Relaxed structures: Y2Pt3Pd3

Biaxial strain was applied to Y2Pt3Pd3 in the (001) plane. Positive strain is tensile. The atoms and the rest of the lattice relaxed, so that the only stress is the imposed one.

Y2Pt3Pd3 (Pmmm), relaxed in rMS-RPBEl (VASP):
{"group": "Pmmm", "cell": {"a": 4.041, "b": 4.089, "c": 8.266}, "sites": [["Pd", "1b", 0.5, 0, 0], ["Pd", "2t", 0.5, 0.5, 0.2499], ["Pt", "1d", 0.5, 0, 0.5], ["Pt", "1e", 0, 0.5, 0], ["Pt", "1g", 0, 0.5, 0.5], ["Y", "2q", 0, 0, 0.2502]]}

Y2Pt3Pd3 (Pmmm), +1% biaxial strain in the (001) plane, relaxed in r2SCAN (VASP):
{"group": "Pmmm", "cell": {"a": 4.102, "b": 4.136, "c": 8.185}, "sites": [["Pd", "1b", 0.5, 0, 0], ["Pd", "2t", 0.5, 0.5, 0.2491], ["Pt", "1d", 0.5, 0, 0.5], ["Pt", "1e", 0, 0.5, 0], ["Pt", "1g", 0, 0.5, 0.5], ["Y", "2q", 0, 0, 0.2498]]}

Y2Pt3Pd3 (Pmmm), +1% biaxial strain in the (001) plane, relaxed in PBEsol (Quantum ESPRESSO):
{"group": "Pmmm", "cell": {"a": 4.053, "b": 4.098, "c": 8.105}, "sites": [["Pd", "1b", 0.5, 0, 0], ["Pd", "2t", 0.5, 0.5, 0.2494], ["Pt", "1d", 0.5, 0, 0.5], ["Pt", "1e", 0, 0.5, 0], ["Pt", "1g", 0, 0.5, 0.5], ["Y", "2q", 0, 0, 0.2495]]}

Y2Pt3Pd3 (Pmmm), +1% biaxial strain in the (001) plane, relaxed in rMS-RPBEl (VASP):
{"group": "Pmmm", "cell": {"a": 4.082, "b": 4.13, "c": 8.175}, "sites": [["Pd", "1b", 0.5, 0, 0], ["Pd", "2t", 0.5, 0.5, 0.2499], ["Pt", "1d", 0.5, 0, 0.5], ["Pt", "1e", 0, 0.5, 0], ["Pt", "1g", 0, 0.5, 0.5], ["Y", "2q", 0, 0, 0.2501]]}

Y2Pt3Pd3 (Pmmm), +2% biaxial strain in the (001) plane, relaxed in r2SCAN (VASP):
{"group": "Pmmm", "cell": {"a": 4.143, "b": 4.177, "c": 8.083}, "sites": [["Pd", "1b", 0.5, 0, 0], ["Pd", "2t", 0.5, 0.5, 0.2491], ["Pt", "1d", 0.5, 0, 0.5], ["Pt", "1e", 0, 0.5, 0], ["Pt", "1g", 0, 0.5, 0.5], ["Y", "2q", 0, 0, 0.2497]]}

Y2Pt3Pd3 (Pmmm), +2% biaxial strain in the (001) plane, relaxed in PBEsol (Quantum ESPRESSO):
{"group": "Pmmm", "cell": {"a": 4.094, "b": 4.138, "c": 8.005}, "sites": [["Pd", "1b", 0.5, 0, 0], ["Pd", "2t", 0.5, 0.5, 0.2494], ["Pt", "1d", 0.5, 0, 0.5], ["Pt", "1e", 0, 0.5, 0], ["Pt", "1g", 0, 0.5, 0.5], ["Y", "2q", 0, 0, 0.2494]]}

Y2Pt3Pd3 (Pmmm), +2% biaxial strain in the (001) plane, relaxed in rMS-RPBEl (VASP):
{"group": "Pmmm", "cell": {"a": 4.122, "b": 4.171, "c": 8.077}, "sites": [["Pd", "1b", 0.5, 0, 0], ["Pd", "2t", 0.5, 0.5, 0.2499], ["Pt", "1d", 0.5, 0, 0.5], ["Pt", "1e", 0, 0.5, 0], ["Pt", "1g", 0, 0.5, 0.5], ["Y", "2q", 0, 0, 0.2499]]}

Y2Pt3Pd3 (Pmmm), +3% biaxial strain in the (001) plane, relaxed in r2SCAN (VASP):
{"group": "Pmmm", "cell": {"a": 4.183, "b": 4.218, "c": 7.983}, "sites": [["Pd", "1b", 0.5, 0, 0], ["Pd", "2t", 0.5, 0.5, 0.2491], ["Pt", "1d", 0.5, 0, 0.5], ["Pt", "1e", 0, 0.5, 0], ["Pt", "1g", 0, 0.5, 0.5], ["Y", "2q", 0, 0, 0.2498]]}

Y2Pt3Pd3 (Pmmm), +3% biaxial strain in the (001) plane, relaxed in PBEsol (Quantum ESPRESSO):
{"group": "Pmmm", "cell": {"a": 4.134, "b": 4.179, "c": 7.904}, "sites": [["Pd", "1b", 0.5, 0, 0], ["Pd", "2t", 0.5, 0.5, 0.2494], ["Pt", "1d", 0.5, 0, 0.5], ["Pt", "1e", 0, 0.5, 0], ["Pt", "1g", 0, 0.5, 0.5], ["Y", "2q", 0, 0, 0.2494]]}

Y2Pt3Pd3 (Pmmm), +3% biaxial strain in the (001) plane, relaxed in rMS-RPBEl (VASP):
{"group": "Pmmm", "cell": {"a": 4.162, "b": 4.211, "c": 7.976}, "sites": [["Pd", "1b", 0.5, 0, 0], ["Pd", "2t", 0.5, 0.5, 0.2499], ["Pt", "1d", 0.5, 0, 0.5], ["Pt", "1e", 0, 0.5, 0], ["Pt", "1g", 0, 0.5, 0.5], ["Y", "2q", 0, 0, 0.2499]]}

Y2Pt3Pd3 (Pmmm), +3% biaxial strain in the (001) plane, other dimensions held, relaxed in r2SCAN (VASP):
{"group": "Pmmm", "cell": {"a": 4.183, "b": 4.218, "c": 8.289}, "sites": [["Pd", "1b", 0.5, 0, 0], ["Pd", "2t", 0.5, 0.5, 0.2494], ["Pt", "1d", 0.5, 0, 0.5], ["Pt", "1e", 0, 0.5, 0], ["Pt", "1g", 0, 0.5, 0.5], ["Y", "2q", 0, 0, 0.2504]]}

Y2Pt3Pd3 (Pmmm), +3% biaxial strain in the (001) plane, other dimensions held, relaxed in PBEsol (Quantum ESPRESSO):
{"group": "Pmmm", "cell": {"a": 4.134, "b": 4.179, "c": 8.204}, "sites": [["Pd", "1b", 0.5, 0, 0], ["Pd", "2t", 0.5, 0.5, 0.2498], ["Pt", "1d", 0.5, 0, 0.5], ["Pt", "1e", 0, 0.5, 0], ["Pt", "1g", 0, 0.5, 0.5], ["Y", "2q", 0, 0, 0.2501]]}

Y2Pt3Pd3 (Pmmm), +3% biaxial strain in the (001) plane, other dimensions held, relaxed in rMS-RPBEl (VASP):
{"group": "Pmmm", "cell": {"a": 4.162, "b": 4.211, "c": 8.267}, "sites": [["Pd", "1b", 0.5, 0, 0], ["Pd", "2t", 0.5, 0.5, 0.2503], ["Pt", "1d", 0.5, 0, 0.5], ["Pt", "1e", 0, 0.5, 0], ["Pt", "1g", 0, 0.5, 0.5], ["Y", "2q", 0, 0, 0.2506]]}
